Crystal record: SrCu2GeSe4 (P3221)

This crystal was derived from SrCu2GeS4 (P32) by replacing S by Se.

The geometry is from r2SCAN (VASP, 520 eV cutoff) under symmetry constraints. Single-point runs followed with the hybrid HSE06 (VASP). Values from PBEsol (VASP) and the machine-learned potential MACE-MPA-0+D3(BJ) follow a separate relaxation.

Computing times, on virtual CPUs of a shared AMD EPYC server
Method | k-points | One run
r2SCAN (VASP) | 4×4×2 | not given
PBEsol (VASP) | 4×4×2 | not given
MS0 (VASP) | 4×4×2 | not given
MS2 (GPAW) | 4×4×2 | 73 min on 8 CPUs
HSE06 (VASP) | 3×3×1 | not given
MACE-MPA-0+D3(BJ) | n/a | under 1 s on 1 CPU
One run is the wall time to compute the 24-atom cell from scratch, at fixed geometry with those k-points, plus any analysis of its bands, orbitals and charges, which differs between methods. Semilocal runs correct the energies, forces and stresses of HSE06 (VASP) for a coarse k-mesh, and a single run's time leaves them out.

Optical values are for the mean permittivity over polarisations, from direct transitions, broadened by 0.1 eV or more, and lack excitons, local fields and phonons. They have a k-mesh of their own (6×6×4), which can leave them a few per cent off. For HSE06 they come from the transitions of r2SCAN, all moved by the difference between the direct gaps, which can jump by a few tenths of an eV where that gap changes its k-point or its bands. The onset of absorption is not the band gap. In tests on known crystals, it was typically 23% too low in PBEsol and 8% too low in r2SCAN, but 9% too high with the hybrid HSE06. In tests on transparent crystals, the index at 589 nm was typically 11% too high in PBEsol and 6% too high in r2SCAN, and 3 or 4% off with the hybrid HSE06. In tests on known crystals, the index and extinction at 193 nm were typically 0.1 off, and at times 0.6. A method whose gap is too narrow can find absorption in a crystal that is really transparent at that wavelength. The HSE06 k-mesh is coarse, which can put its gap about 0.05 eV off.

{"space_group": "P3221 (No. 154)", "abc_angstrom": [6.455, 6.455, 16.041], "angles": [90, 90, 120], "sites": [["Se", "6c", 0.0307, 0.5285, 0.4488], ["Se", "6c", 0.1106, 0.7726, 0.0022], ["Cu", "6c", 0.0829, 0.4342, 0.0784], ["Ge", "3a", 0, 0.2837, 0.3333], ["Sr", "3b", 0.4591, 0, 0.1667]]}

Ge has 4 Se at 2.38 Å.

Property | r2SCAN | HSE06 | PBEsol | MACE-MPA-0+D3(BJ)
Band gap (eV) | 0.86 | 1.64 | 0.49 | n/a
Formation energy (eV/atom) | −0.811 | n/a | −0.681 | −0.691
Volume per atom (Å³) | 24.12 | n/a | 23.51 | 23.34
Onset of strong absorption (10 per μm), in eV | 1.70 | 2.34 | 1.46 | n/a
Reflectance at 589 nm (%) | 31.1 | 28.6 | 31.2 | n/a
Refractive index at 589 nm | 2.97 | 3.28 | 3.06 | n/a
Extinction coefficient at 193 nm | 1.83 | 1.45 | 2.01 | n/a
Bulk modulus (GPa) | n/a | n/a | n/a | 50

In r2SCAN the valence edge is mainly Cu d and Se p; the conduction edge is mainly Se s, Se p and Cu s.

A sample of this composition has been made, with a cell that fits Ama2 (Tampier et al., 2001).

At 0 K, MACE-MPA-0+D3(BJ) finds no imaginary vibration at the zone centre.